Monoclinic SnGe2HfO8 from first principles

SnGe2HfO8 was built from SnGe2SiO8 (P2; itself made from GeO2 by substitution) by replacing Si by Hf.

Method
VASP relaxed the cell in PBEsol, with PBE PAW potentials (O, Ge_d, Sn_d, Hf_pv), a 520 eV cutoff, Gaussian smearing of 0.1 eV. That geometry also served for r2SCAN+rVV10 (VASP). A copy was also relaxed with the machine-learned potential PET-OMat-S.

Computing times, on virtual CPUs of a shared server
Method | k-points | One run
PBEsol (VASP) | 7×6×7 | 4.4 min on 2 CPUs
r2SCAN+rVV10 (VASP) | 7×6×7 | 6 min on 4 CPUs
PET-OMat-S | n/a | under 1 s on 1 CPU
One run is the wall time to compute the 12-atom cell from scratch, at fixed geometry with those k-points, plus any analysis of its bands, orbitals and charges, which differs between methods.

Structure
The crystal is monoclinic (P2). Its primitive cell in extended XYZ format, in Å:
12
Lattice="4.5728 0 0.0242 0 5.5344 0 0.0265 0 5.0375" pbc="T T T"
O 3.596 0.51 4.258
O 1.325 2.239 3.32
O 3.275 2.239 1.742
O 1.004 0.51 0.803
O 3.473 4.869 1.649
O 1.151 3.419 0.916
O 3.448 3.419 4.145
O 1.126 4.869 3.413
Hf 0.013 0.934 2.519
Ge 2.3 3.717 2.531
Ge 0 4.596 0
Sn 2.286 1.886 0.012

Hf has 6 O at 2.02 to 2.14 Å; Sn has 6 O at 2.02 to 2.11 Å; Ge has 6 O at 1.87 to 2.00 Å.

Properties
Property | Method and value
Band gap (eV) | PBEsol gives 2.32, r2SCAN+rVV10 gives 2.98
Formation energy (eV/atom) | PBEsol gives −2.173
Volume per atom (Å³) | PBEsol gives 10.62, PET-OMat-S gives 10.97
Bulk modulus (GPa) | PET-OMat-S gives 195
Harmonic-mean electron mass (m_e) | PBEsol gives 0.291, r2SCAN+rVV10 gives 0.310

In PBEsol the gap is direct; the valence edge is mainly O p; the conduction edge is mainly Ge s and O s.

Stability
At 0 K, PET-OMat-S finds no imaginary vibration in a supercell of 48 atoms.